ZrVTaN3 (P-3m1)

This crystal was built from ZrTiNbN3 (P3m1; itself made from TiN by substitution) by replacing Nb by Ta, then rearranging the Ti and Ta atoms into a pattern of space group P-3m1, then replacing Ti by V.

How was it computed?
VASP relaxed the cell in PBEsol, with PBE PAW potentials (N, V_sv, Zr_sv, Ta_pv), a 520 eV cutoff, Gaussian smearing of 0.1 eV. A copy was also relaxed with the machine-learned potential PET-OMAD-S.

Computing times, on virtual CPUs of a shared server
Method | k-points | One run
PBEsol (VASP) | 12×12×2 | 2.4 min on 2 CPUs
r2SCAN (VASP) | 12×12×2 | 5.9 min on 4 CPUs
PET-OMAD-S | n/a | under 1 s on 1 CPU
One run is the wall time to compute the 12-atom cell from scratch, at fixed geometry with those k-points, plus any analysis of its bands, orbitals and charges, which differs between methods.

The density of states is a broadened average over interpolated bands, and can be 20% or more from the value at the Fermi level itself.

Where are the atoms?
data_ZrVTaN3
_symmetry_space_group_name_H-M 'P-3m1'
_symmetry_Int_Tables_number 164
_cell_length_a 3.091
_cell_length_b 3.091
_cell_length_c 14.873
_cell_angle_alpha 90
_cell_angle_beta 90
_cell_angle_gamma 120
loop_
_atom_site_label
_atom_site_fract_x
_atom_site_fract_y
_atom_site_fract_z
N1 0.3333 0.6667 0.0944
N2 0.6667 0.3333 0.41
N3 0 0 0.2591
V1 0.3333 0.6667 0.3355
Ta1 0.6667 0.3333 0.1768
Zr1 0 0 0.5
Zr2 0 0 0

What does the calculation predict?
Method | Formation energy (eV/atom) | Volume per atom (Å³) | Bulk modulus (GPa) | Density of states within 0.4 eV of E_F (states/eV per atom)
PBEsol | −1.385 | 10.25 | n/a | 0.57
PET-OMAD-S | −1.394 | 10.23 | 274 | n/a

It has no band gap in PBEsol.

What is known of its stability?
At 0 K, PET-OMAD-S finds it unstable, with imaginary vibration in a supercell of 48 atoms (down to 105i cm⁻¹).